Relaxed structures from a DFT study of interstitial Na in BAs (F-43m)

They can include metastable forms and reference structures, such as a clean host or a free molecule. Learned potentials proposed many of the starting structures, and made any amorphous part.

A periodic cell (As27B27Na, charge +1), relaxed in r2SCAN:
55
Lattice="-7.1767 0 7.1767 0 7.1767 7.1767 -7.1767 7.1767 0" pbc="T T T"
B -2.39 2.389 0.042
B -4.809 4.808 0.04
B -7.189 7.188 0.028
B -2.395 0.033 2.402
B -4.795 2.405 2.413
B -0.033 2.394 2.402
B -7.169 4.804 2.401
B -2.406 4.793 2.413
B -4.805 7.166 2.402
As -3.601 3.6 3.6
As -5.991 5.989 3.6
As -8.387 8.386 3.601
B -4.812 0.032 4.819
B -7.169 2.387 4.818
B -2.406 2.406 4.8
B -4.796 4.793 4.8
B -0.033 4.812 4.82
B -7.189 7.187 4.795
B -2.389 7.166 4.818
B -9.523 4.849 4.861
B -4.851 9.523 4.864
As -5.991 3.6 5.99
As -8.36 6.015 6.013
As -3.602 5.989 5.99
As -10.776 8.387 5.99
As -6.018 8.359 6.013
As -8.388 10.775 5.99
B -4.809 2.392 7.173
B -7.19 4.789 7.192
B -2.392 4.808 7.173
B -9.588 7.186 7.192
B -4.791 7.189 7.192
B -7.187 9.586 7.192
As -10.778 10.778 8.286
As -8.385 3.601 8.388
As -10.775 5.989 8.387
As -6.02 6.019 8.354
As -13.168 8.386 8.39
As -8.359 8.357 8.354
As -3.603 8.385 8.388
As -5.991 10.774 8.387
As -8.387 13.167 8.39
B -4.864 4.865 9.525
B -9.517 9.513 9.523
B -7.19 7.188 9.591
As -8.387 5.989 10.775
As -10.768 8.286 10.78
As -5.991 8.385 10.775
As -13.265 10.785 10.781
Na -10.779 10.774 10.771
As -8.291 10.767 10.779
As -10.786 13.266 10.78
As -8.383 8.381 13.174
As -13.171 13.171 13.176
As -10.775 10.774 13.27

A periodic cell (As64B64Na, charge +1), relaxed in r2SCAN:
129
Lattice="-9.5689 0 9.5689 0 9.5689 9.5689 -9.5689 9.5689 0" pbc="T T T"
B 0.001 -0.001 0
B -2.392 2.392 -0.001
B -4.769 4.769 0.033
B -7.192 7.192 0.034
B -2.391 0.001 2.392
B -4.781 2.392 2.393
B 0.001 2.393 2.392
B -7.178 4.784 2.398
B -2.392 4.781 2.393
B -9.569 7.181 2.392
B -4.785 7.176 2.398
B -7.18 9.57 2.393
As -3.589 3.589 3.589
As -5.98 5.979 3.591
As -8.372 8.372 3.588
As -10.765 10.766 3.586
B -4.768 0.034 4.769
B -7.177 2.397 4.786
B -2.392 2.393 4.781
B -9.563 4.784 4.785
B -4.784 4.784 4.785
B -0.034 4.768 4.77
B -11.925 7.194 4.769
B -7.177 7.177 4.784
B -2.398 7.176 4.786
B -9.569 9.57 4.78
B -4.784 9.563 4.785
B -7.193 11.926 4.77
As -5.981 3.59 5.981
As -8.369 5.98 5.981
As -3.591 5.98 5.982
As -10.751 8.381 5.983
As -5.98 8.369 5.981
As -13.149 10.777 5.983
As -8.381 10.751 5.984
As -10.778 13.149 5.984
B -7.191 0.033 7.192
B -9.569 2.392 7.18
B -4.785 2.397 7.177
B -11.928 4.77 7.192
B -7.177 4.784 7.178
B -2.398 4.784 7.178
B -14.287 7.24 7.243
B -9.563 7.176 7.177
B -4.784 7.178 7.178
B -0.033 7.191 7.193
B -11.952 9.578 7.174
B -7.176 9.562 7.178
B -2.392 9.569 7.18
B -4.77 11.928 7.193
B -9.579 11.951 7.174
B -7.241 14.286 7.243
As -8.373 3.588 8.373
As -10.752 5.982 8.381
As -5.98 5.98 8.37
As -13.123 8.404 8.406
As -8.375 8.374 8.376
As -3.588 8.373 8.374
As -15.547 10.777 8.381
As -10.765 10.764 8.373
As -5.982 10.752 8.381
As -8.407 13.122 8.407
As -13.156 13.154 8.375
As -10.777 15.547 8.381
B -7.179 2.392 9.57
B -9.569 4.781 9.57
B -4.784 4.785 9.564
B -11.952 7.172 9.579
B -7.176 7.177 9.564
B -2.392 7.18 9.569
B -14.357 9.576 9.576
B -9.57 9.569 9.572
B -4.781 9.57 9.57
B -11.961 11.959 9.57
B -7.173 11.952 9.579
B -9.578 14.355 9.579
As -10.765 3.586 10.765
As -13.15 5.981 10.778
As -8.38 5.981 10.752
As -15.547 8.38 10.778
As -10.766 8.37 10.766
As -5.981 8.38 10.752
As -17.943 10.765 10.765
As -13.159 10.762 10.764
As -8.371 10.764 10.766
As -3.586 10.765 10.765
As -15.547 13.149 10.754
As -5.983 13.149 10.778
As -10.764 13.155 10.765
As -13.149 15.547 10.754
As -8.381 15.546 10.777
As -10.764 17.943 10.765
B -7.191 4.77 11.928
B -4.768 7.193 11.928
B -9.577 7.172 11.952
B -11.961 9.569 11.961
B -7.173 9.577 11.953
B -14.356 11.952 11.953
B -9.57 11.959 11.962
B -11.951 14.356 11.952
As -8.405 8.404 13.123
As -15.547 10.753 13.15
As -5.982 10.777 13.15
As -13.123 13.124 13.124
As -15.548 15.549 13.05
As -10.752 15.547 13.149
As -10.777 5.982 13.15
As -13.155 8.373 13.156
As -10.765 10.762 13.159
As -17.941 13.157 13.158
As -8.374 13.154 13.156
As -13.156 17.942 13.157
B -7.242 7.24 14.289
B -14.287 14.287 14.289
B -9.576 9.576 14.356
B -11.951 11.952 14.357
As -10.777 8.38 15.548
As -13.149 10.754 15.548
As -8.38 10.776 15.548
As -15.55 13.05 15.549
As -10.753 13.149 15.548
Na -15.549 15.548 15.549
As -13.048 15.551 15.548
As -15.548 18.048 15.549
As -18.048 15.548 15.55
As -10.764 10.764 17.943
As -13.157 13.157 17.941
As -17.94 17.94 17.941
As -15.549 15.549 18.048

A periodic cell (As27B27Na, charge +1), relaxed in HSE06:
55
Lattice="-7.1767 0 7.1767 0 7.1767 7.1767 -7.1767 7.1767 0" pbc="T T T"
B -2.39 2.389 0.042
B -4.809 4.808 0.04
B -7.189 7.188 0.028
B -2.395 0.033 2.402
B -4.795 2.405 2.413
B -0.033 2.394 2.402
B -7.169 4.804 2.401
B -2.406 4.793 2.413
B -4.805 7.166 2.402
As -3.601 3.6 3.6
As -5.991 5.989 3.6
As -8.387 8.386 3.601
B -4.812 0.032 4.819
B -7.169 2.387 4.818
B -2.406 2.406 4.8
B -4.796 4.793 4.8
B -0.033 4.812 4.82
B -7.189 7.187 4.795
B -2.389 7.166 4.818
B -9.523 4.849 4.861
B -4.851 9.523 4.864
As -5.991 3.6 5.99
As -8.36 6.015 6.013
As -3.602 5.989 5.99
As -10.776 8.387 5.99
As -6.018 8.359 6.013
As -8.388 10.775 5.99
B -4.809 2.392 7.173
B -7.19 4.789 7.192
B -2.392 4.808 7.173
B -9.588 7.186 7.192
B -4.791 7.189 7.192
B -7.187 9.586 7.192
As -10.778 10.778 8.286
As -8.385 3.601 8.388
As -10.775 5.989 8.387
As -6.02 6.019 8.354
As -13.168 8.386 8.39
As -8.359 8.357 8.354
As -3.603 8.385 8.388
As -5.991 10.774 8.387
As -8.387 13.167 8.39
B -4.864 4.865 9.525
B -9.517 9.513 9.523
B -7.19 7.188 9.591
As -8.387 5.989 10.775
As -10.768 8.286 10.78
As -5.991 8.385 10.775
As -13.265 10.785 10.781
Na -10.779 10.774 10.771
As -8.291 10.767 10.779
As -10.786 13.266 10.78
As -8.383 8.381 13.174
As -13.171 13.171 13.176
As -10.775 10.774 13.27

A periodic cell (As27B27Na, net moment 1 μB), relaxed in HSE06:
55
Lattice="-7.1767 0 7.1767 0 7.1767 7.1767 -7.1767 7.1767 0" pbc="T T T"
B -2.39 2.39 0.044
B -4.811 4.808 0.043
B -7.189 7.188 0.026
B -2.393 0.034 2.404
B -4.796 2.405 2.415
B -0.034 2.392 2.403
B -7.168 4.806 2.404
B -2.405 4.793 2.415
B -4.808 7.165 2.405
As -3.601 3.599 3.599
As -5.992 5.99 3.599
As -8.386 8.385 3.599
B -4.812 0.033 4.821
B -7.167 2.388 4.821
B -2.405 2.405 4.804
B -4.796 4.794 4.804
B -0.033 4.81 4.821
B -7.189 7.187 4.801
B -2.389 7.165 4.821
B -9.523 4.855 4.864
B -4.855 9.52 4.864
As -5.99 3.6 5.988
As -8.362 6.015 6.012
As -3.602 5.989 5.989
As -10.776 8.386 5.988
As -6.016 8.361 6.012
As -8.387 10.775 5.988
B -4.81 2.39 7.179
B -7.191 4.79 7.197
B -2.391 4.808 7.179
B -9.587 7.186 7.197
B -4.792 7.189 7.197
B -7.186 9.586 7.197
As -10.777 10.776 8.287
As -8.387 3.6 8.384
As -10.777 5.988 8.384
As -6.02 6.018 8.351
As -13.168 8.384 8.385
As -8.358 8.357 8.35
As -3.602 8.386 8.384
As -5.99 10.776 8.384
As -8.386 13.168 8.385
B -4.866 4.865 9.531
B -9.512 9.511 9.531
B -7.189 7.188 9.593
As -8.387 5.989 10.771
As -10.77 8.283 10.774
As -5.991 8.386 10.771
As -13.268 10.783 10.773
Na -10.778 10.776 10.778
As -8.288 10.768 10.774
As -10.784 13.269 10.773
As -8.384 8.382 13.169
As -13.17 13.17 13.169
As -10.777 10.775 13.264

A periodic cell (As27B27Na, charge +1), relaxed in DD-RSH-CAM:
55
Lattice="-7.1767 0 7.1767 0 7.1767 7.1767 -7.1767 7.1767 0" pbc="T T T"
B -2.39 2.389 0.042
B -4.809 4.808 0.04
B -7.189 7.188 0.028
B -2.395 0.033 2.402
B -4.795 2.405 2.413
B -0.033 2.394 2.402
B -7.169 4.804 2.401
B -2.406 4.793 2.413
B -4.805 7.166 2.402
As -3.601 3.6 3.6
As -5.991 5.989 3.6
As -8.387 8.386 3.601
B -4.812 0.032 4.819
B -7.169 2.387 4.818
B -2.406 2.406 4.8
B -4.796 4.793 4.8
B -0.033 4.812 4.82
B -7.189 7.187 4.795
B -2.389 7.166 4.818
B -9.523 4.849 4.861
B -4.851 9.523 4.864
As -5.991 3.6 5.99
As -8.36 6.015 6.013
As -3.602 5.989 5.99
As -10.776 8.387 5.99
As -6.018 8.359 6.013
As -8.388 10.775 5.99
B -4.809 2.392 7.173
B -7.19 4.789 7.192
B -2.392 4.808 7.173
B -9.588 7.186 7.192
B -4.791 7.189 7.192
B -7.187 9.586 7.192
As -10.778 10.778 8.286
As -8.385 3.601 8.388
As -10.775 5.989 8.387
As -6.02 6.019 8.354
As -13.168 8.386 8.39
As -8.359 8.357 8.354
As -3.603 8.385 8.388
As -5.991 10.774 8.387
As -8.387 13.167 8.39
B -4.864 4.865 9.525
B -9.517 9.513 9.523
B -7.19 7.188 9.591
As -8.387 5.989 10.775
As -10.768 8.286 10.78
As -5.991 8.385 10.775
As -13.265 10.785 10.781
Na -10.779 10.774 10.771
As -8.291 10.767 10.779
As -10.786 13.266 10.78
As -8.383 8.381 13.174
As -13.171 13.171 13.176
As -10.775 10.774 13.27

A periodic cell (As27B27Na, net moment 1 μB), relaxed in DD-RSH-CAM:
55
Lattice="-7.1767 0 7.1767 0 7.1767 7.1767 -7.1767 7.1767 0" pbc="T T T"
B -2.39 2.39 0.044
B -4.811 4.808 0.043
B -7.189 7.188 0.026
B -2.393 0.034 2.404
B -4.796 2.405 2.415
B -0.034 2.392 2.403
B -7.168 4.806 2.404
B -2.405 4.793 2.415
B -4.808 7.165 2.405
As -3.601 3.599 3.599
As -5.992 5.99 3.599
As -8.386 8.385 3.599
B -4.812 0.033 4.821
B -7.167 2.388 4.821
B -2.405 2.405 4.804
B -4.796 4.794 4.804
B -0.033 4.81 4.821
B -7.189 7.187 4.801
B -2.389 7.165 4.821
B -9.523 4.855 4.864
B -4.855 9.52 4.864
As -5.99 3.6 5.988
As -8.362 6.015 6.012
As -3.602 5.989 5.989
As -10.776 8.386 5.988
As -6.016 8.361 6.012
As -8.387 10.775 5.988
B -4.81 2.39 7.179
B -7.191 4.79 7.197
B -2.391 4.808 7.179
B -9.587 7.186 7.197
B -4.792 7.189 7.197
B -7.186 9.586 7.197
As -10.777 10.776 8.287
As -8.387 3.6 8.384
As -10.777 5.988 8.384
As -6.02 6.018 8.351
As -13.168 8.384 8.385
As -8.358 8.357 8.35
As -3.602 8.386 8.384
As -5.99 10.776 8.384
As -8.386 13.168 8.385
B -4.866 4.865 9.531
B -9.512 9.511 9.531
B -7.189 7.188 9.593
As -8.387 5.989 10.771
As -10.77 8.283 10.774
As -5.991 8.386 10.771
As -13.268 10.783 10.773
Na -10.778 10.776 10.778
As -8.288 10.768 10.774
As -10.784 13.269 10.773
As -8.384 8.382 13.169
As -13.17 13.17 13.169
As -10.777 10.775 13.264
